Relaxed structures: Zr3TiS8

Sheets with different numbers of (0001) layers were taken from layered Zr3TiS8, stacked as in the bulk. Each sheet stands free in vacuum, and its atoms and in-plane lattice relaxed.

Zr3TiS8 (R-3m), relaxed in rVV10 (our DFT code):
{"group": "R-3m", "cell": {"a": 7.293, "c": 17.822}, "sites": [["S", "6c", 0, 0, 0.2495], ["S", "18h", 0.0129, 0.5065, 0.2472], ["Ti", "3b", 0, 0, 0.5], ["Zr", "9d", 0, 0.5, 0.5]]}

Zr3TiS8 (R-3m), relaxed in r2SCAN+rVV10 (our DFT code):
{"group": "R-3m", "cell": {"a": 7.234, "c": 17.924}, "sites": [["S", "6c", 0, 0, 0.2518], ["S", "18h", 0.0132, 0.5066, 0.7459], ["Ti", "3a", 0, 0, 0], ["Zr", "9e", 0, 0.5, 0]]}

A sheet of Zr3TiS8 (R-3m), 1 layer, relaxed in HSE06+D3 (VASP):
12
Lattice="7.2056 0 0 -3.6028 6.2402 0 0 0 15.9538" pbc="T T F"
S 0 2.08 6.515
S 3.603 1.994 6.56
S -1.727 5.243 6.56
S 1.727 5.243 6.56
Zr 0 0 7.977
Ti 3.603 0 7.977
Zr -1.801 3.12 7.977
Zr 1.801 3.12 7.977
S 1.876 0.997 9.394
S 5.329 0.997 9.394
S 0 4.247 9.394
S 3.603 4.16 9.439

A sheet of Zr3TiS8 (R-3m), 1 layer, relaxed in rVV10 (our DFT code):
12
Lattice="7.2916 0 0 -3.6458 6.3147 0 0 0 15.9538" pbc="T T F"
S 3.646 2.024 6.542
S 0 2.105 6.496
S -1.753 5.303 6.542
S 1.753 5.303 6.542
Zr 0 0 7.977
Ti 3.646 0 7.977
Zr -1.823 3.157 7.977
Zr 1.823 3.157 7.977
S 1.893 1.012 9.412
S 5.398 1.012 9.412
S 0 4.291 9.412
S 3.646 4.21 9.457

A sheet of Zr3TiS8 (R-3m), 1 layer, relaxed in r2SCAN+D3(BJ) (our DFT code):
12
Lattice="7.2346 0 0 -3.6173 6.2653 0 0 0 15.9538" pbc="T T F"
S 0 2.088 6.514
S 3.617 2.006 6.558
S -1.737 5.262 6.558
S 1.737 5.262 6.558
Zr 0 0 7.977
Ti 3.617 0 7.977
Zr -1.809 3.133 7.977
Zr 1.809 3.133 7.977
S 1.88 1.003 9.396
S 5.355 1.003 9.396
S 3.617 4.177 9.44
S 0 4.259 9.396

A sheet of Zr3TiS8 (R-3m), 1 layer, relaxed in r2SCAN+rVV10 (our DFT code):
12
Lattice="7.2346 0 0 -3.6173 6.2654 0 0 0 15.9538" pbc="T T F"
S 0 2.088 6.513
S 3.617 2.006 6.558
S -1.737 5.262 6.558
S 1.737 5.262 6.558
Zr 0 0 7.977
Ti 3.617 0 7.977
Zr -1.809 3.133 7.977
Zr 1.809 3.133 7.977
S 1.88 1.003 9.396
S 5.354 1.003 9.396
S 3.617 4.177 9.441
S 0 4.26 9.396

A sheet of Zr3TiS8 (R-3m), 2 layers, relaxed in HSE06+D3 (VASP):
24
Lattice="7.2008 0 0 -3.6004 6.2361 0 0 0 21.8948" pbc="T T F"
S 0 2.079 6.435
S 3.6 1.991 6.48
S -1.725 5.24 6.48
S 1.725 5.24 6.48
Ti 3.6 0 7.9
Zr -1.801 3.118 7.897
Zr 1.801 3.118 7.897
Zr -3.6 6.235 7.897
S 1.875 0.996 9.313
S 5.326 0.996 9.313
S 0 4.244 9.313
S 3.6 4.157 9.355
S 3.6 0 12.54
S 1.875 3.161 12.582
S 5.326 3.161 12.582
S 3.6 6.15 12.582
Zr 1.801 1.039 13.998
Zr 5.4 1.039 13.998
Zr 0 4.158 13.998
Ti 3.6 4.157 13.995
S 3.6 2.166 15.415
S -1.876 5.153 15.415
S 1.876 5.153 15.415
S 0 2.079 15.46

A sheet of Zr3TiS8 (R-3m), 2 layers, relaxed in rVV10 (our DFT code):
24
Lattice="7.2925 0 0 -3.6462 6.3155 0 0 0 21.8948" pbc="T T F"
S 3.646 2.022 6.532
S 0 2.105 6.485
S -1.751 5.304 6.532
S 1.751 5.304 6.532
Ti 3.646 0 7.974
Zr -1.824 3.158 7.963
Zr 1.824 3.158 7.963
Zr -3.646 6.314 7.963
S 1.892 1.013 9.403
S 5.4 1.013 9.403
S 3.646 4.21 9.443
S 0 4.29 9.403
S 3.646 0 12.452
S 1.892 3.198 12.492
S 5.4 3.198 12.492
S 3.646 6.236 12.492
Zr 1.824 1.052 13.931
Zr 5.468 1.052 13.931
Zr 0 4.212 13.931
Ti 3.646 4.21 13.921
S 0 2.105 15.41
S 3.646 2.188 15.363
S -1.895 5.221 15.363
S 1.895 5.221 15.363

A sheet of Zr3TiS8 (R-3m), 2 layers, relaxed in r2SCAN+D3(BJ) (our DFT code):
24
Lattice="7.2309 0 0 -3.6155 6.2622 0 0 0 21.8948" pbc="T T F"
S 3.615 2.004 6.547
S 0 2.087 6.501
S -1.735 5.26 6.547
S 1.735 5.26 6.547
Ti 3.615 0 7.971
Zr -1.809 3.132 7.963
Zr 1.809 3.132 7.963
Zr -3.615 6.261 7.963
S 1.878 1.003 9.383
S 5.353 1.003 9.383
S 3.615 4.175 9.424
S 0 4.256 9.383
S 3.615 0 12.471
S 1.878 3.172 12.511
S 5.353 3.172 12.511
S 3.615 6.181 12.511
Zr 1.809 1.043 13.931
Zr 5.422 1.043 13.931
Zr 0 4.176 13.931
Ti 3.615 4.175 13.924
S 3.615 2.171 15.348
S -1.88 5.177 15.348
S 1.88 5.177 15.348
S 0 2.087 15.394

A sheet of Zr3TiS8 (R-3m), 2 layers, relaxed in r2SCAN+rVV10 (our DFT code):
24
Lattice="7.2345 0 0 -3.6172 6.2652 0 0 0 21.8948" pbc="T T F"
S 3.617 2.005 6.531
S 0 2.088 6.485
S -1.736 5.263 6.531
S 1.736 5.263 6.531
Zr -1.809 3.133 7.948
Zr 1.809 3.133 7.948
Zr -3.617 6.265 7.948
Ti 3.617 0 7.953
S 1.88 1.003 9.369
S 5.355 1.003 9.369
S 3.617 4.177 9.41
S 0 4.259 9.369
S 3.617 0 12.485
S 1.88 3.174 12.526
S 5.355 3.174 12.526
S 3.617 6.183 12.526
Zr 1.809 1.044 13.947
Zr 5.425 1.044 13.947
Zr 0 4.177 13.947
Ti 3.617 4.177 13.942
S 0 2.088 15.41
S 3.617 2.172 15.364
S -1.881 5.179 15.364
S 1.881 5.179 15.364

A sheet of Zr3TiS8 (R-3m), 3 layers, relaxed in HSE06+D3 (VASP):
36
Lattice="7.2009 0 0 -3.6005 6.2362 0 0 0 27.8357" pbc="T T F"
S 3.6 1.992 6.348
S 0 2.079 6.303
S -1.725 5.24 6.348
S 1.725 5.24 6.348
Zr 0 0 7.766
Ti 3.6 0 7.767
Zr -1.801 3.118 7.766
Zr 1.801 3.118 7.766
S 1.875 0.996 9.182
S 5.326 0.996 9.182
S 0 4.244 9.182
S 3.6 4.157 9.224
S 3.6 0 12.46
S 1.875 3.161 12.502
S 5.326 3.161 12.502
S 3.6 6.15 12.502
Zr 1.8 1.039 13.918
Zr 5.401 1.039 13.918
Zr 0 4.157 13.918
Ti 3.6 4.157 13.918
S 3.6 2.165 15.333
S -1.875 5.153 15.333
S 1.875 5.153 15.333
S 0 2.079 15.376
S 3.6 4.157 18.611
S 1.726 1.082 18.654
S 5.475 1.082 18.654
S 0 4.071 18.654
Ti 0 2.079 20.069
Zr 3.6 2.079 20.07
Zr -1.801 5.197 20.07
Zr 1.801 5.197 20.07
S 3.6 0 21.533
S 0 0.087 21.488
S -1.725 3.075 21.488
S 1.725 3.075 21.488

A sheet of Zr3TiS8 (R-3m), 3 layers, relaxed in rVV10 (our DFT code):
36
Lattice="7.2936 0 0 -3.6468 6.3164 0 0 0 27.8357" pbc="T T F"
S 3.647 2.022 6.548
S 0 2.105 6.501
S -1.751 5.305 6.548
S 1.751 5.305 6.548
Ti 3.647 0 7.995
Zr 1.825 3.159 7.977
Zr 5.469 3.159 7.977
Zr 3.647 6.315 7.977
S 1.892 1.013 9.418
S 5.402 1.013 9.418
S 0 4.29 9.418
S 3.647 4.211 9.457
S 3.647 0 12.442
S 1.894 3.199 12.483
S 5.4 3.199 12.483
S 3.647 6.235 12.483
Zr 1.823 1.053 13.918
Zr 5.47 1.053 13.918
Zr 0 4.211 13.918
Ti 3.647 4.211 13.918
S 0 2.105 15.394
S 3.647 2.187 15.353
S -1.894 5.223 15.353
S 1.894 5.223 15.353
S 1.755 1.092 18.417
S 5.539 1.092 18.417
S 0 4.132 18.417
S 3.647 4.211 18.378
Ti 0 2.105 19.841
Zr 3.647 2.107 19.858
Zr -1.825 5.263 19.858
Zr 1.825 5.263 19.858
S 3.647 0 21.335
S 0 0.083 21.288
S -1.751 3.116 21.288
S 1.751 3.116 21.288

A sheet of Zr3TiS8 (R-3m), 3 layers, relaxed in r2SCAN+D3(BJ) (our DFT code):
36
Lattice="7.2295 0 0 -3.6147 6.2609 0 0 0 27.8357" pbc="T T F"
S 0 2.087 6.507
S 3.615 2.003 6.553
S -1.735 5.259 6.553
S 1.735 5.259 6.553
Ti 3.615 0 7.978
Zr -1.808 3.131 7.969
Zr 1.808 3.131 7.969
Zr -3.615 6.26 7.969
S 1.878 1.003 9.39
S 5.352 1.003 9.39
S 3.615 4.174 9.43
S 0 4.255 9.39
S 3.615 0 12.459
S 1.879 3.172 12.501
S 5.35 3.172 12.501
S 3.615 6.178 12.501
Zr 1.807 1.043 13.918
Zr 5.422 1.043 13.918
Zr 0 4.174 13.918
Ti 3.615 4.174 13.918
S 3.615 2.17 15.335
S -1.879 5.176 15.335
S 1.879 5.176 15.335
S 0 2.087 15.376
S 1.737 1.084 18.446
S 5.493 1.084 18.446
S 0 4.093 18.446
S 3.615 4.174 18.406
Ti 0 2.087 19.857
Zr 3.615 2.088 19.866
Zr -1.808 5.217 19.866
Zr 1.808 5.217 19.866
S 3.615 0 21.329
S 0 0.084 21.283
S -1.735 3.089 21.283
S 1.735 3.089 21.283

A sheet of Zr3TiS8 (R-3m), 3 layers, relaxed in r2SCAN+rVV10 (our DFT code):
36
Lattice="7.2349 0 0 -3.6175 6.2656 0 0 0 27.8357" pbc="T T F"
S 3.617 2.005 6.513
S 0 2.089 6.467
S -1.736 5.263 6.513
S 1.736 5.263 6.513
Ti 3.617 0 7.935
Zr -1.809 3.133 7.93
Zr 1.809 3.133 7.93
Zr -3.617 6.265 7.93
S 1.88 1.003 9.351
S 5.355 1.003 9.351
S 3.617 4.177 9.392
S 0 4.259 9.351
S 3.617 0 12.457
S 1.881 3.174 12.499
S 5.354 3.174 12.499
S 3.617 6.183 12.499
Zr 1.809 1.044 13.918
Zr 5.426 1.044 13.918
Zr 0 4.177 13.918
Ti 3.617 4.177 13.918
S 3.617 2.171 15.337
S -1.881 5.18 15.337
S 1.881 5.18 15.337
S 0 2.089 15.379
S 3.617 4.177 18.444
S 1.738 1.085 18.484
S 5.497 1.085 18.484
S 0 4.095 18.484
Ti 0 2.089 19.9
Zr 3.617 2.089 19.906
Zr -1.809 5.221 19.906
Zr 1.809 5.221 19.906
S 0 0.084 21.323
S -1.736 3.091 21.323
S 1.736 3.091 21.323
S 3.617 0 21.368
